Relaxed structures: Sc7InN8

In Sc7InN8, every In atom was replaced by Al or Ga. Each began in the structure of Sc7InN8, and the atoms and the lattice relaxed within its symmetry.

Sc7InN8 (Cmmm), relaxed in r2SCAN:
{"group": "Cmmm", "cell": {"a": 6.387, "b": 9.045, "c": 6.389}, "sites": [["In", "2c", 0, 0.5, 0.5], ["N", "4i", 0, 0.2523, 0], ["N", "4j", 0, 0.2425, 0.5], ["N", "8o", 0.2451, 0, 0.2437], ["Sc", "2a", 0, 0, 0], ["Sc", "2b", 0, 0.5, 0], ["Sc", "2d", 0, 0, 0.5], ["Sc", "8m", 0.25, 0.25, 0.249]]}

Sc7InN8 (Cmmm), relaxed in PBEsol:
{"group": "Cmmm", "cell": {"a": 6.346, "b": 8.99, "c": 6.349}, "sites": [["In", "2c", 0, 0.5, 0.5], ["N", "4i", 0, 0.2526, 0], ["N", "4j", 0, 0.2415, 0.5], ["N", "8o", 0.2444, 0, 0.2428], ["Sc", "2a", 0, 0, 0], ["Sc", "2b", 0, 0.5, 0], ["Sc", "2d", 0, 0, 0.5], ["Sc", "8m", 0.25, 0.25, 0.2489]]}

Sc7InN8 (Cmmm), relaxed in r2SCAN+rVV10:
{"group": "Cmmm", "cell": {"a": 6.374, "b": 9.026, "c": 6.376}, "sites": [["In", "2c", 0, 0.5, 0.5], ["N", "4i", 0, 0.2523, 0], ["N", "4j", 0, 0.2425, 0.5], ["N", "8o", 0.2451, 0, 0.2437], ["Sc", "2a", 0, 0, 0], ["Sc", "2b", 0, 0.5, 0], ["Sc", "2d", 0, 0, 0.5], ["Sc", "8m", 0.25, 0.25, 0.2491]]}

Sc7AlN8 (Cmmm), relaxed in r2SCAN:
{"group": "Cmmm", "cell": {"a": 6.295, "b": 8.898, "c": 6.299}, "sites": [["Al", "2c", 0, 0.5, 0.5], ["N", "4i", 0, 0.2487, 0], ["N", "4j", 0, 0.2571, 0.5], ["N", "8o", 0.2447, 0.5, 0.2566], ["Sc", "2a", 0, 0, 0], ["Sc", "2b", 0, 0.5, 0], ["Sc", "2d", 0, 0, 0.5], ["Sc", "8m", 0.25, 0.25, 0.2526]]}

Sc7AlN8 (Cmmm), relaxed in PBEsol:
{"group": "Cmmm", "cell": {"a": 6.257, "b": 8.846, "c": 6.26}, "sites": [["Al", "2c", 0, 0.5, 0.5], ["N", "4i", 0, 0.249, 0], ["N", "4j", 0, 0.2562, 0.5], ["N", "8o", 0.2451, 0.5, 0.256], ["Sc", "2a", 0, 0, 0], ["Sc", "2b", 0, 0.5, 0], ["Sc", "2d", 0, 0, 0.5], ["Sc", "8m", 0.25, 0.25, 0.2523]]}

Sc7AlN8 (Cmmm), relaxed in r2SCAN+rVV10:
{"group": "Cmmm", "cell": {"a": 6.283, "b": 8.882, "c": 6.287}, "sites": [["Al", "2c", 0, 0.5, 0.5], ["N", "4i", 0, 0.2487, 0], ["N", "4j", 0, 0.2571, 0.5], ["N", "8o", 0.2447, 0.5, 0.2566], ["Sc", "2a", 0, 0, 0], ["Sc", "2b", 0, 0.5, 0], ["Sc", "2d", 0, 0, 0.5], ["Sc", "8m", 0.25, 0.25, 0.2525]]}

Sc7GaN8 (Cmmm), relaxed in r2SCAN:
{"group": "Cmmm", "cell": {"a": 6.319, "b": 8.941, "c": 6.322}, "sites": [["Ga", "2c", 0, 0.5, 0.5], ["N", "4i", 0, 0.25, 0], ["N", "4j", 0, 0.2509, 0.5], ["N", "8o", 0.2487, 0.5, 0.2517], ["Sc", "2a", 0, 0, 0], ["Sc", "2b", 0, 0.5, 0], ["Sc", "2d", 0, 0, 0.5], ["Sc", "8m", 0.25, 0.25, 0.2518]]}

Sc7GaN8 (Cmmm), relaxed in PBEsol:
{"group": "Cmmm", "cell": {"a": 6.28, "b": 8.889, "c": 6.283}, "sites": [["Ga", "2c", 0, 0.5, 0.5], ["N", "4i", 0, 0.2504, 0], ["N", "4j", 0, 0.2499, 0.5], ["N", "8o", 0.2492, 0.5, 0.2509], ["Sc", "2a", 0, 0, 0], ["Sc", "2b", 0, 0.5, 0], ["Sc", "2d", 0, 0, 0.5], ["Sc", "8m", 0.25, 0.25, 0.2515]]}

Sc7GaN8 (Cmmm), relaxed in r2SCAN+rVV10:
{"group": "Cmmm", "cell": {"a": 6.307, "b": 8.923, "c": 6.309}, "sites": [["Ga", "2c", 0, 0.5, 0.5], ["N", "4i", 0, 0.25, 0], ["N", "4j", 0, 0.2509, 0.5], ["N", "8o", 0.2487, 0.5, 0.2517], ["Sc", "2a", 0, 0, 0], ["Sc", "2b", 0, 0.5, 0], ["Sc", "2d", 0, 0, 0.5], ["Sc", "8m", 0.25, 0.25, 0.2518]]}

Sc7GaN8 (Cmmm), held on the lattice of Sc7InN8, relaxed in r2SCAN:
{"group": "Cmmm", "cell": {"a": 6.387, "b": 9.045, "c": 6.39}, "sites": [["Ga", "2c", 0, 0.5, 0.5], ["N", "4i", 0, 0.25, 0], ["N", "4j", 0, 0.2504, 0.5], ["N", "8o", 0.249, 0.5, 0.2515], ["Sc", "2a", 0, 0, 0], ["Sc", "2b", 0, 0.5, 0], ["Sc", "2d", 0, 0, 0.5], ["Sc", "8m", 0.25, 0.25, 0.2518]]}

Sc7GaN8 (Cmmm), held on the lattice of Sc7InN8, relaxed in PBEsol:
{"group": "Cmmm", "cell": {"a": 6.346, "b": 8.99, "c": 6.349}, "sites": [["Ga", "2c", 0, 0.5, 0.5], ["N", "4i", 0, 0.2504, 0], ["N", "4j", 0, 0.2494, 0.5], ["N", "8o", 0.2495, 0.5, 0.2507], ["Sc", "2a", 0, 0, 0], ["Sc", "2b", 0, 0.5, 0], ["Sc", "2d", 0, 0, 0.5], ["Sc", "8m", 0.25, 0.25, 0.2515]]}

Sc7GaN8 (Cmmm), held on the lattice of Sc7InN8, relaxed in r2SCAN+rVV10:
{"group": "Cmmm", "cell": {"a": 6.374, "b": 9.026, "c": 6.376}, "sites": [["Ga", "2c", 0, 0.5, 0.5], ["N", "4i", 0, 0.25, 0], ["N", "4j", 0, 0.2505, 0.5], ["N", "8o", 0.2489, 0.5, 0.2515], ["Sc", "2a", 0, 0, 0], ["Sc", "2b", 0, 0.5, 0], ["Sc", "2d", 0, 0, 0.5], ["Sc", "8m", 0.25, 0.25, 0.2518]]}
